Relaxed structures: Al3PAs2

Films of Al3PAs2 with (010) faces were cut to different thicknesses. Each has the bulk's composition, and bare surfaces. Indices refer to the conventional cell of the ordered crystal (Imm2). On the cubic axes of the simpler crystal in which P and As aren't told apart, (010) is of the type {110}. The in-plane lattice was held at the bulk's, and all atoms relaxed.

Al3PAs2 (Imm2), relaxed in WC (SIESTA):
{"group": "Imm2", "cell": {"a": 3.988, "b": 11.96, "c": 5.636}, "sites": [["Al", "2a", 0, 0, 0.9889], ["Al", "4d", 0, 0.3377, 0.0056], ["As", "4d", 0, 0.1659, 0.2494], ["P", "2b", 0, 0.5, 0.2512]]}

The (010) surface of Al3PAs2 (Imm2), 6.0 Å film, relaxed in r2SCAN (VASP):
6
Lattice="3.9652 0 0 0 5.6058 0 0 0 16.9522" pbc="T T F"
As 1.983 1.405 6.282
Al 0 0.182 6.903
Al 1.983 2.62 8.476
P 0 4.016 8.476
Al 0 0.182 10.05
As 1.983 1.405 10.671

The (010) surface of Al3PAs2 (Imm2), 6.0 Å film, relaxed in PBEsol (GPAW):
6
Lattice="3.9705 0 0 0 5.6117 0 0 0 16.9522" pbc="T T F"
As 1.985 1.419 6.262
Al 0 0.19 6.922
Al 1.985 2.6 8.476
P 0 4.002 8.476
Al 0 0.19 10.03
As 1.985 1.419 10.69

The (010) surface of Al3PAs2 (Imm2), 6.0 Å film, relaxed in TPSS (VASP):
6
Lattice="3.9838 0 0 0 5.6323 0 0 0 16.9522" pbc="T T F"
As 1.992 1.413 6.265
Al 0 0.192 6.918
Al 1.992 2.621 8.476
P 0 4.025 8.476
Al 0 0.192 10.034
As 1.992 1.413 10.687

The (010) surface of Al3PAs2 (Imm2), 6.0 Å film, relaxed in WC (SIESTA):
6
Lattice="3.9877 0 0 0 5.6362 0 0 0 16.9522" pbc="T T F"
As 1.994 1.429 6.246
Al 0 0.187 6.911
Al 1.994 2.613 8.476
P 0 4.019 8.476
Al 0 0.187 10.042
As 1.994 1.429 10.706

The (010) surface of Al3PAs2 (Imm2), 11.9 Å film, relaxed in r2SCAN (VASP):
12
Lattice="3.9652 0 0 0 5.6058 0 0 0 22.9063" pbc="T T F"
As 1.983 1.456 6.282
Al 0 0.297 7.007
Al 1.983 2.754 8.374
P 0 4.1 8.495
As 1.983 1.328 10.411
Al 0 5.48 10.451
Al 1.983 2.677 12.456
As 0 4.131 12.495
P 1.983 1.297 14.411
Al 0 5.557 14.532
Al 1.983 3.1 15.9
As 0 4.259 16.625

The (010) surface of Al3PAs2 (Imm2), 11.9 Å film, relaxed in PBEsol (GPAW):
12
Lattice="3.9705 0 0 0 5.6117 0 0 0 22.9063" pbc="T T F"
As 1.985 1.468 6.259
Al 0 0.32 7.044
Al 1.985 2.751 8.363
P 0 4.093 8.5
As 1.985 1.324 10.4
Al 0 5.476 10.453
Al 1.985 2.67 12.453
As 0 4.13 12.506
P 1.985 1.288 14.406
Al 0 5.557 14.543
Al 1.985 3.126 15.862
As 0 4.274 16.647

The (010) surface of Al3PAs2 (Imm2), 11.9 Å film, relaxed in TPSS (VASP):
12
Lattice="3.9838 0 0 0 5.6323 0 0 0 22.9063" pbc="T T F"
As 1.992 1.464 6.252
Al 0 0.318 7.025
Al 1.992 2.767 8.354
P 0 4.114 8.486
As 1.992 1.33 10.398
Al 0 5.496 10.447
Al 1.992 2.68 12.459
As 0 4.146 12.509
P 1.992 1.298 14.421
Al 0 5.583 14.552
Al 1.992 3.135 15.881
As 0 4.28 16.654

The (010) surface of Al3PAs2 (Imm2), 11.9 Å film, relaxed in WC (SIESTA):
12
Lattice="3.9877 0 0 0 5.6362 0 0 0 22.9063" pbc="T T F"
As 1.994 1.48 6.229
Al 0 0.315 7.014
Al 1.994 2.765 8.351
P 0 4.112 8.487
As 1.994 1.329 10.395
Al 0 5.498 10.449
Al 1.994 2.68 12.458
As 0 4.147 12.511
P 1.994 1.294 14.419
Al 0 5.583 14.555
Al 1.994 3.134 15.892
As 0 4.298 16.677

The (010) surface of Al3PAs2 (Imm2), 17.9 Å film, relaxed in r2SCAN (VASP):
18
Lattice="3.9652 0 0 0 5.6058 0 0 0 28.8603" pbc="T T F"
As 1.983 1.488 6.288
Al 0 0.326 7.005
Al 1.983 2.781 8.385
P 0 4.128 8.491
As 1.983 1.362 10.428
Al 0 5.514 10.438
Al 1.983 2.708 12.485
As 0 4.144 12.466
Al 0 0.005 14.43
P 1.983 1.341 14.43
Al 1.983 2.708 16.375
As 0 4.144 16.394
As 1.983 1.362 18.432
Al 0 5.514 18.422
P 0 4.128 20.369
Al 1.983 2.781 20.475
Al 0 0.326 21.855
As 1.983 1.488 22.573

The (010) surface of Al3PAs2 (Imm2), 17.9 Å film, relaxed in PBEsol (GPAW):
18
Lattice="3.9705 0 0 0 5.6117 0 0 0 28.8603" pbc="T T F"
As 1.985 1.503 6.262
Al 0 0.349 7.035
Al 1.985 2.779 8.373
P 0 4.123 8.489
As 1.985 1.361 10.418
Al 0 5.514 10.433
Al 1.985 2.705 12.483
As 0 4.144 12.466
Al 0 0.004 14.43
P 1.985 1.337 14.43
Al 1.985 2.705 16.378
As 0 4.144 16.394
As 1.985 1.361 18.442
Al 0 5.514 18.428
P 0 4.123 20.371
Al 1.985 2.779 20.487
Al 0 0.349 21.825
As 1.985 1.503 22.598

The (010) surface of Al3PAs2 (Imm2), 17.9 Å film, relaxed in TPSS (VASP):
18
Lattice="3.9838 0 0 0 5.6323 0 0 0 28.8603" pbc="T T F"
As 1.992 1.499 6.245
Al 0 0.348 7.006
Al 1.992 2.794 8.353
P 0 4.144 8.466
As 1.992 1.365 10.404
Al 0 5.534 10.417
Al 1.992 2.715 12.477
As 0 4.16 12.458
Al 0 0.005 14.43
P 1.992 1.344 14.43
Al 1.992 2.715 16.383
As 0 4.16 16.402
Al 0 5.534 18.444
As 1.992 1.365 18.456
P 0 4.144 20.395
Al 1.992 2.794 20.508
Al 0 0.348 21.854
As 1.992 1.499 22.615

The (010) surface of Al3PAs2 (Imm2), 17.9 Å film, relaxed in WC (SIESTA):
18
Lattice="3.9877 0 0 0 5.6362 0 0 0 28.8603" pbc="T T F"
As 1.994 1.515 6.221
Al 0 0.345 6.994
Al 1.994 2.793 8.349
P 0 4.142 8.465
As 1.994 1.366 10.402
Al 0 5.536 10.416
Al 1.994 2.716 12.475
As 0 4.162 12.459
Al 0 0.005 14.43
P 1.994 1.344 14.43
Al 1.994 2.716 16.385
As 0 4.162 16.402
Al 0 5.536 18.444
As 1.994 1.366 18.458
P 0 4.142 20.396
Al 1.994 2.793 20.511
Al 0 0.345 21.866
As 1.994 1.515 22.639
